Tetragonal AuMnAs from first principles

AuMnAs was modelled from CuMnAs (P4/nmm) by replacing Cu by Au.

We optimised the atoms and lattice with plane-wave PBE in GPAW, keeping the symmetry. We then ran r2SCAN+rVV10 (VASP) on the result. For comparison we relaxed it with the machine-learned potential PET-OMat-S.

Computing times, on virtual CPUs of a shared server
Method | k-points | One run
PBE (GPAW) | 9×9×5 | 2.5 min on 2 CPUs
r2SCAN+rVV10 (VASP) | 9×9×5 | not given
PET-OMat-S | n/a | under 1 s on 1 CPU
One run is the wall time to compute the 6-atom cell from scratch, at fixed geometry with those k-points, plus any analysis of its bands, orbitals and charges, which differs between methods.

A machine-learned potential finds that this structure, once disturbed, distorts and gains at least 82 meV per atom. The density of states is a broadened average over interpolated bands, and can be 20% or more from the value at the Fermi level itself. The formation energy's elemental references include antiferromagnetic fcc Mn. Bulk AuMnAs was computed with one antiparallel order, which can lower its symmetry. At its relaxed geometry under PBE, the parallel order ends about 40 meV per magnetic atom lower, so the moment, gap and stability given are not the ground state's.

Method | Formation energy (eV/atom) | Volume per atom (Å³) | Density of states at E_F (states/eV per atom)
PBE | 0.090 | 17.96 | 0.45
PET-OMat-S | 0.035 | 18.07 | n/a
r2SCAN+rVV10 | n/a | n/a | 0.34

It has no band gap in PBE. With 13×13×7 k-points in place of 9×9×5, PBE gives a density of states at E_F of 0.50 states/eV per atom.

At 0 K, PET-OMat-S finds it unstable against strain. In PBE it is unstable against its elements.

Tetragonal, P4/nmm (No. 129, origin choice 1), with a = 3.765 Å, c = 7.604 Å
Mn 2c (0, 1/2, 0.205)
Au 2b (0, 0, 1/2)
As 2c (1/2, 0, 0.132)